Relaxed structures: Hf6CuZn5

One point defect at a time was put into Hf6CuZn5: Zn vacancy (site 3 of 3); Hf-on-Zn antisite (site 3 of 3); Hf vacancy (next to 1 Cu and 7 Zn). The perfect cell has 24 atoms. Its lattice was held, and the atoms relaxed.

A neutral Zn vacancy (site 3 of 3) in Hf6CuZn5 (C2/m), 24-atom cell, relaxed in r2SCAN:
23
Lattice="2.3163 -3.2641 6.9434 2.3163 -3.2641 -6.9434 4.6338 6.5291 0" pbc="T T T"
Hf 4.629 1.648 -4.659
Zn 2.321 -3.244 -4.629
Hf 4.628 -1.684 -4.58
Hf 2.392 -1.639 -2.291
Zn 4.66 0.04 -2.332
Hf 7.031 1.69 -2.302
Zn 4.634 3.265 -2.315
Hf 4.638 -4.872 -0.051
Hf 4.628 -1.655 -0.051
Cu 6.95 0.001 -0.068
Zn 2.314 -3.248 0.015
Cu 2.317 0 0.041
Hf 4.629 1.603 0
Zn 2.319 3.248 0.015
Hf 4.638 4.926 0
Zn 4.633 -3.264 2.313
Zn 4.629 -0.02 2.315
Hf 6.954 1.617 2.285
Zn 4.634 3.265 2.34
Hf 2.321 -1.58 2.363
Hf 4.552 1.575 4.641
Zn 6.924 3.226 4.612
Hf 4.557 -1.624 4.653

A neutral Zn vacancy (site 3 of 3) in Hf6CuZn5 (C2/m), 24-atom cell, relaxed in PBEsol:
23
Lattice="2.3011 -3.2432 6.8927 2.3011 -3.2432 -6.8927 4.6 6.4849 0" pbc="T T T"
Zn 2.302 -3.216 -4.603
Hf 4.597 1.64 -4.63
Hf 4.597 -1.675 -4.535
Hf 2.378 -1.622 -2.273
Zn 4.638 0.053 -2.317
Hf 6.987 1.693 -2.287
Zn 4.601 3.242 -2.298
Hf 4.607 -4.839 -0.06
Hf 4.597 -1.649 -0.06
Cu 6.902 -0.001 -0.084
Zn 2.293 -3.222 0.026
Hf 4.596 1.593 0.004
Zn 2.308 3.221 0.026
Hf 4.605 4.891 0.004
Cu 2.301 0 0.054
Zn 4.602 -3.244 2.289
Zn 4.601 -0.028 2.289
Hf 6.905 1.601 2.263
Zn 4.601 3.242 2.331
Hf 2.306 -1.569 2.357
Hf 4.525 -1.622 4.619
Hf 4.515 1.548 4.606
Zn 6.864 3.188 4.576

A neutral Hf-on-Zn antisite (site 3 of 3) in Hf6CuZn5 (C2/m), 24-atom cell, relaxed in r2SCAN:
24
Lattice="2.3163 -3.2641 6.9434 2.3163 -3.2641 -6.9434 4.6338 6.5291 0" pbc="T T T"
Hf 4.645 -1.624 -4.7
Hf 4.646 1.645 -4.653
Zn 2.354 -3.278 -4.546
Hf 4.633 -3.264 -2.313
Hf 2.256 -1.605 -2.3
Zn 4.62 -0.102 -2.341
Hf 6.893 1.58 -2.282
Zn 4.634 3.265 -2.324
Zn 2.381 -3.271 -0.06
Zn 6.885 -3.257 -0.06
Hf 4.624 -4.964 0.041
Hf 4.642 -1.564 0.041
Cu 2.317 0 -0.03
Hf 4.646 1.632 0
Hf 4.621 4.898 0
Cu 6.95 0.001 0.066
Hf 2.305 -1.639 2.243
Zn 4.633 -3.264 2.311
Hf 6.937 1.62 2.291
Zn 4.634 3.265 2.308
Zn 4.596 0.015 2.398
Zn 2.329 -3.162 4.602
Hf 4.694 -1.659 4.644
Hf 4.691 1.685 4.662

A neutral Hf-on-Zn antisite (site 3 of 3) in Hf6CuZn5 (C2/m), 24-atom cell, relaxed in PBEsol:
24
Lattice="2.3011 -3.2432 6.8927 2.3011 -3.2432 -6.8927 4.6 6.4849 0" pbc="T T T"
Hf 4.607 -1.618 -4.663
Hf 4.61 1.632 -4.616
Zn 2.325 -3.262 -4.522
Hf 4.602 -3.244 -2.293
Hf 2.247 -1.597 -2.284
Zn 4.587 -0.089 -2.323
Hf 6.848 1.565 -2.267
Zn 4.601 3.242 -2.301
Hf 4.596 -4.923 0.042
Zn 2.344 -3.254 -0.05
Zn 6.859 -3.233 -0.05
Hf 4.607 -1.564 0.042
Cu 2.301 0 -0.035
Hf 4.611 1.612 -0.002
Hf 4.59 4.872 -0.002
Cu 6.902 -0.001 0.061
Hf 2.295 -1.626 2.229
Zn 4.602 -3.244 2.301
Hf 6.892 1.609 2.277
Zn 4.601 3.242 2.283
Zn 4.577 0.018 2.371
Zn 2.315 -3.155 4.569
Hf 4.656 -1.647 4.609
Hf 4.654 1.676 4.625

A neutral Hf vacancy (next to 1 Cu and 7 Zn) in Hf6CuZn5 (C2/m), 24-atom cell, relaxed in r2SCAN:
23
Lattice="2.3163 -3.2641 6.9434 2.3163 -3.2641 -6.9434 4.6338 6.5291 0" pbc="T T T"
Hf 4.616 -1.595 -4.817
Zn 2.364 -3.211 -4.663
Hf 4.642 1.626 -4.607
Zn 4.969 -2.98 -2.313
Hf 2.319 -1.617 -2.31
Zn 4.932 -0.218 -2.348
Hf 6.909 1.75 -2.257
Zn 4.371 3.466 -2.341
Cu 6.985 -0.195 -0.278
Hf 4.654 -4.903 -0.195
Hf 4.622 1.663 -0.027
Zn 2.372 -3.127 0.071
Hf 4.632 -1.492 0.119
Cu 2.242 -0.194 0.141
Hf 4.628 4.884 0.097
Hf 6.967 1.551 2.124
Zn 4.594 -3.322 2.244
Hf 2.314 -1.637 2.537
Zn 4.606 0.168 2.604
Zn 4.656 3.096 2.587
Zn 6.572 2.96 4.605
Hf 4.685 -1.788 4.667
Zn 4.593 0.216 6.654

A neutral Hf vacancy (next to 1 Cu and 7 Zn) in Hf6CuZn5 (C2/m), 24-atom cell, relaxed in PBEsol:
23
Lattice="2.3011 -3.2432 6.8927 2.3011 -3.2432 -6.8927 4.6 6.4849 0" pbc="T T T"
Hf 4.585 -1.571 -4.805
Zn 2.361 -3.185 -4.634
Hf 4.608 1.614 -4.569
Zn 4.948 -2.944 -2.294
Hf 2.303 -1.603 -2.295
Zn 4.932 -0.24 -2.331
Zn 4.316 3.456 -2.326
Hf 6.859 1.76 -2.241
Cu 6.939 -0.216 -0.312
Hf 4.62 -4.879 -0.205
Hf 4.594 1.651 -0.029
Zn 2.367 -3.093 0.079
Hf 4.598 -1.467 0.141
Cu 2.214 -0.203 0.144
Hf 4.595 4.835 0.114
Hf 6.923 1.526 2.088
Zn 4.556 -3.309 2.219
Hf 2.303 -1.627 2.538
Zn 4.571 0.189 2.626
Zn 4.629 3.061 2.593
Hf 4.656 -1.798 4.637
Zn 6.497 2.915 4.57
Zn 4.554 0.233 6.571
